Relaxed structures: RbAlO2

Films of RbAlO2 with (010) faces were cut to different thicknesses. Each has the bulk's composition, and bare surfaces. Indices refer to the conventional cell of the ordered crystal (Pna21). The in-plane lattice was held at the bulk's, and all atoms relaxed.

The (010) surface of RbAlO2 (Pna21), 4.0 Å film, relaxed in PBE (VASP):
8
Lattice="5.707 0 0 0 5.6884 0 0 0 16.4062" pbc="T T F"
Rb 3.01 0.349 6.564
O 0.226 0.76 6.77
Al 5.681 2.186 7.611
O 4.064 2.746 7.861
O 1.211 2.943 8.545
Al 2.828 3.502 8.796
O 3.079 4.929 9.636
Rb 0.156 5.34 9.843

The (010) surface of RbAlO2 (Pna21), 8.0 Å film, relaxed in PBE (VASP):
16
Lattice="5.707 0 0 0 5.6884 0 0 0 20.3834" pbc="T T F"
Rb 2.893 0.193 6.67
O 0.039 0.88 6.684
Al 0.032 2.357 7.489
O 4.314 3.063 8.139
O 1.447 3.061 8.165
Al 2.889 3.154 9.196
Rb 0.036 5.295 9.168
O 2.897 4.752 9.945
O 2.897 1.908 10.438
Al 2.889 0.31 11.188
Rb 0.036 2.451 11.215
O 1.447 0.216 12.218
O 4.314 0.219 12.244
Al 0.032 5.201 12.895
Rb 2.893 3.037 13.714
O 0.039 3.724 13.699

The (010) surface of RbAlO2 (Pna21), 11.9 Å film, relaxed in PBE (VASP):
24
Lattice="5.707 0 0 0 5.6884 0 0 0 24.3606" pbc="T T F"
Rb 2.882 0.067 6.639
O 5.698 0.768 6.684
Al 5.63 2.23 7.512
O 4.155 3.004 7.962
O 1.277 2.814 8.404
Al 2.862 3.034 9.179
Rb 0.029 5.211 9.229
O 2.84 4.643 9.902
O 3.098 1.819 10.449
Al 2.997 0.191 11.155
Rb 0.143 2.472 11.297
O 4.481 5.569 12.082
O 1.627 0.12 12.278
Rb 2.996 3.216 13.064
Al 0.143 5.497 13.206
O 0.245 3.869 13.911
O 5.694 1.045 14.458
Rb 2.882 0.477 15.132
Al 0.008 2.655 15.182
O 4.13 2.874 15.957
O 1.302 2.685 16.399
Al 2.776 3.459 16.848
O 2.845 4.921 17.676
Rb 0.028 5.621 17.722
